Crystal record: Zn8SeTe7 (P-4m2)

This crystal was modelled from Cd8SeTe7 (P-4m2; itself made from CdTe by substitution) by replacing Cd by Zn.

r2SCAN: meta-GGA DFT (our DFT code), gave the structure
G0W0@r2SCAN: many-body GW (VASP), at the r2SCAN geometry

Computing times, on virtual CPUs of a shared AMD EPYC server
Method | k-points | One run
r2SCAN (our DFT code) | 3×3×4 | 1.7 min on 1 CPU
r2SCAN+D3(BJ)-ATM (our DFT code) | 3×3×4 | 58 s on 1 CPU
TASK (GPAW) | 3×3×4 | not given
HSE06 (our DFT code) | 2×2×2 | 67 s on 2 CPUs
HSE12 (our DFT code) | 2×2×2 | 70 s on 2 CPUs
HSE06 (VASP) | 2×2×2 | not given
G0W0@r2SCAN (VASP) | 1×1×2 | not given
evGW0@PBEsol (VASP) | 1×1×2 | not given
One run is the wall time to compute the 16-atom cell from scratch, at fixed geometry with those k-points, plus any analysis of its bands, orbitals and charges, which differs between methods.

The G0W0@r2SCAN gap is rough, as its basis and k-mesh aren't fully converged. Spin-orbit coupling is left out of the properties listed below, though the crystal holds Te. For the thermal conductivity, force constants were fitted to randomly displaced supercells, with k-meshes of their own, for the phonons' Boltzmann equation with three-phonon, four-phonon and isotope scattering. The crystal is perfect, ordered and at its 0 K volume, and conduction and scattering by electrons are left out. With r2SCAN or PBEsol, half of about 90 measured crystals came within a fifth and nine in ten within a factor of 2, not counting the softest and most anharmonic, for which no value is given. A random alloy can conduct several times less than an ordered one, and tens of times less if its masses differ widely. A learned potential lacks long-range dipole forces, and is typically 10 to 25% from DFT.

The crystal is tetragonal, P-4m2 (No. 115), with a = 8.576 Å, c = 6.048 Å. Its sites are Se 1a (0, 0, 0); Zn 4k (0.248, 1/2, 0.254), 4j (0.239, 0, 0.237); Te 1b (1/2, 1/2, 0), 2g (1/2, 0, 0.001), 4i (0.246, 0.246, 1/2).

Property | Method and value
Band gap (eV) | r2SCAN gives 1.66, G0W0@r2SCAN gives 2.21
Formation energy (eV/atom) | r2SCAN gives −0.591
Volume per atom (Å³) | r2SCAN gives 27.80
Mean lattice thermal conductivity at 300 K (W/(m K)) | r2SCAN gives 11.95

In r2SCAN the gap is direct; the valence edge is mainly Te p; the conduction edge is mainly Zn s and Te s. The self-consistent evGW0@PBEsol in the program VASP gives a band gap of 2.08 eV. PBEsol+D3(BJ) in the program Quantum ESPRESSO disagrees on the formation energy, giving −0.335 eV/atom. Local-orbital BLYP+D3(BJ) in the program SIESTA disagrees on the formation energy, giving −0.349 eV/atom.

At 0 K, r2SCAN finds no imaginary vibration at the zone centre.